SnPb9Si2 (P-4m2)

This crystal was derived from SnGe9Si2 (P-4m2; itself made from Ge by substitution) by replacing Ge by Pb.

Structure relaxed by r2SCAN in the program VASP. Also run on that structure: the hybrid HSE06 (VASP). Relaxed separately: PBEsol (VASP) and the machine-learned potential PET-OMAD-S.

Computing times, on virtual CPUs of a shared Intel Xeon server
Method | k-points | One run
r2SCAN (VASP) | 7×7×2 | not given
r2SCAN (GPAW) | 7×7×2 | 15 min on 8 CPUs
PBEsol (VASP) | 7×7×2 | not given
HSE06 (VASP) | 8×8×2 | not given
HSE12s (VASP) | 4×4×1 | not given
PET-OMAD-S | n/a | under 1 s on 1 CPU
One run is the wall time to compute the 12-atom cell from scratch, at fixed geometry with those k-points, plus any analysis of its bands, orbitals and charges, which differs between methods. HSE06 (VASP) takes its exact exchange from every second k-point along each axis.

A machine-learned potential finds that this structure, once disturbed, distorts and gains at least 108 meV per atom. HSE06 tends to make a metal's bands too wide and its moments too large, so a GGA is often nearer to measurement. The density of states is a broadened average over interpolated bands, and can be 20% or more from the value at the Fermi level itself.

data_SnPb9Si2
_symmetry_space_group_name_H-M 'P-4m2'
_symmetry_Int_Tables_number 115
_cell_length_a 4.676
_cell_length_b 4.676
_cell_length_c 20.446
_cell_angle_alpha 90
_cell_angle_beta 90
_cell_angle_gamma 90
loop_
_atom_site_label
_atom_site_fract_x
_atom_site_fract_y
_atom_site_fract_z
Si1 0 0.5 0.428
Pb1 0 0.5 0.0853
Pb2 0 0 0.1769
Pb3 0.5 0 0.2654
Pb4 0.5 0.5 0.357
Pb5 0 0 0.5
Sn1 0.5 0.5 0

At 0 K, PET-OMAD-S finds a vibration that is very soft or unstable. In r2SCAN it is unstable against its elements.

Property | Method and value
Formation energy (eV/atom) | r2SCAN gives 0.269, PBEsol gives 0.363, PET-OMAD-S gives 0.324
Volume per atom (Å³) | r2SCAN gives 37.26, PBEsol gives 36.61, PET-OMAD-S gives 36.63
Bulk modulus (GPa) | PET-OMAD-S gives 34
Density of states within 0.4 eV of E_F (states/eV per atom) | r2SCAN gives 0.23, HSE06 gives 0.18, PBEsol gives 0.27

It has no band gap in r2SCAN, and the states at the Fermi level are mainly Pb p. It has none in HSE06 either.